Relaxed structures: NbAlN

In NbAlN, every Nb atom was replaced by V, Mo or Ru. Each began in the structure of NbAlN, and the atoms and the lattice relaxed within its symmetry.

MoAlN (P4/nmm), held on the lattice of NbAlN, relaxed in PBE (Quantum ESPRESSO):
{"group": "P4/nmm", "origin": 2, "cell": {"a": 2.968, "c": 9.005}, "sites": [["Al", "2c", 0.25, 0.25, 0.1191], ["Mo", "2c", 0.25, 0.25, 0.6545], ["N", "2c", 0.25, 0.25, 0.4108]]}
